Monoclinic Er11Fe4P6 from first principles

The starting structure is that of Ce11Ni4Ge6 (C2/m), with Ce replaced by Er, Ni replaced by Fe, and Ge replaced by P.

VASP relaxed the atoms and the lattice in PBE, with PBE PAW potentials (P, Fe_pv, Er_3), a 520 eV cutoff, Gaussian smearing of 0.1 eV and 7×7×2 k-points along the computed cell's own vectors. The spins are collinear and spin–orbit coupling is left out, so no moment has an orbital part. An atom's moment is the part within a sphere round it, so the atoms' moments needn't add up to the cell's. In a test, such moments on V to Ni lay typically 0.2 to 0.4 μB from measured ordered moments. In a test, a search of spin orders like the one below ended with antiparallel spins for three in four known antiferromagnets, and with parallel ones for seven in eight ferromagnets.

Computing times, on virtual CPUs of a shared Intel Xeon server
Method | k-points | Work | Runs | Total CPU time
PBE (VASP) | 7×7×2 | 1 cell of 21 atoms, relaxed | 4 | 11 h
A total includes any relaxation, mostly from another method's geometry, and further runs for band edges, spin states, other properties or references, whose cells and meshes can differ.

The 4f electrons of Er are frozen in the core, as in Er³⁺, so no computed moment includes theirs. By Hund's rules the free ion has 9 μB, from spin and orbit together, and a crystal's field can lower that. The PBE formation energy is against the pure elements, each relaxed by the same method, and has no fitted corrections. In a test on known compounds, such values lay typically 0.05 eV per atom from measured enthalpies, and over 0.18 in one case of ten. It doesn't show whether the crystal is stable against other compounds.

Property | Method and value
Net spin moment of the 21-atom cell, without the 4f electrons of Er | PBE gives 3.09 μB
Formation energy | PBE gives −0.907 eV/atom
Volume | PBE gives 20.20 Å³ per atom

In PBE the state given has parallel spins, and no gap or one of under 0.1 eV. Its spins started with sizes of 3 μB on Fe. The crystal was first relaxed from a start with parallel spins, and two other patterns of signs were then tried at that geometry. The first state is the one given. The nearest other had antiparallel spins that don't cancel, with a net moment of 2.04 μB for this cell, and lay 2 meV per atom of Fe above it. So small a difference leaves the true order open. The relaxation kept the symmetry of the atoms and their starting spins. Any distortions of under 0.02 Å were then averaged out.

The crystal is monoclinic (C2/m). Its 21-atom cell in fractional coordinates:
a, b, c = 3.947, 8.76, 13.01 Å; α, β, γ = 104.22°, 90°, 103.02°
P 0.7324 0.4648 0.7622
P 0.2676 0.5352 0.2378
P 0.6307 0.2614 0.4562
P 0.3693 0.7386 0.5438
P 0.5026 0.0052 0.8426
P 0.4974 0.9948 0.1574
Fe 0.9423 0.8846 0.5216
Fe 0.0577 0.1154 0.4784
Fe 0.7556 0.5111 0.9559
Fe 0.2444 0.4889 0.0441
Er 0.9009 0.8018 0.7096
Er 0.0991 0.1982 0.2904
Er 0.5486 0.0971 0.629
Er 0.4514 0.9029 0.371
Er 0.7825 0.565 0.3987
Er 0.2175 0.435 0.6013
Er 0.8648 0.7295 0.1521
Er 0.1352 0.2705 0.8479
Er 0.3392 0.6784 0.8901
Er 0.6608 0.3216 0.1099
Er 0 0 0

Spin moments in μB, without the 4f electrons of Er, in the same order of atoms:
PBE: 0.00 0.00 0.00 0.00 0.00 0.00 0.54 0.54 1.51 1.51 −0.05 −0.05 −0.08 −0.08 −0.05 −0.05 −0.13 −0.13 −0.10 −0.10 −0.03